Mg2Zn2SiGe (P4/mmm)

Mg2Zn2SiGe was built from Zn4SiGe (P4/mmm; itself made from Mg4SiGe by substitution) by making a 2 + 2 superlattice of Zn and Mg (001) planes.

Method
PBEsol: plane-wave DFT (GPAW), gave the structure
PET-OMAD-S: machine-learned potential, relaxed for itself
r2SCAN: meta-GGA DFT (VASP), at the PBEsol geometry
PBEsol+D3(BJ): plane-wave DFT (VASP), relaxed for itself

Computing times, on virtual CPUs of a shared server
Method | k-points | One run
PBEsol (GPAW) | 7×7×3 | 7.4 min on 2 CPUs
PBEsol+D3(BJ) (VASP) | 7×7×3 | not given
r2SCAN (VASP) | 7×7×3 | not given
PET-OMAD-S | n/a | under 1 s on 1 CPU
One run is the wall time to compute the 12-atom cell from scratch, at fixed geometry with those k-points, plus any analysis of its bands, orbitals and charges, which differs between methods.

The density of states is a broadened average over interpolated bands, and can be 20% or more from the value at the Fermi level itself.

Properties
Property | Method and value
Formation energy (eV/atom) | PBEsol gives −0.031, PET-OMAD-S gives −0.046, PBEsol+D3(BJ) gives −0.030
Volume per atom (Å³) | PBEsol gives 19.01, PET-OMAD-S gives 18.95, PBEsol+D3(BJ) gives 18.27
Bulk modulus (GPa) | PET-OMAD-S gives 62
Density of states within 0.4 eV of E_F (states/eV per atom) | PBEsol gives 0.20, r2SCAN gives 0.15, PBEsol+D3(BJ) gives 0.19

It has no band gap in PBEsol.

Stability
At 0 K, local-orbital PBE in the program SIESTA finds it unstable, with imaginary vibration at the zone centre (down to 79i cm⁻¹).

Structure
data_Mg2Zn2SiGe
_symmetry_space_group_name_H-M 'P4/mmm'
_symmetry_Int_Tables_number 123
_cell_length_a 4.389
_cell_length_b 4.389
_cell_length_c 11.844
_cell_angle_alpha 90
_cell_angle_beta 90
_cell_angle_gamma 90
loop_
_atom_site_label
_atom_site_fract_x
_atom_site_fract_y
_atom_site_fract_z
Si1 0.5 0.5 0.2265
Mg1 0 0.5 0.3645
Zn1 0 0.5 0.1171
Ge1 0 0 0
Ge2 0 0 0.5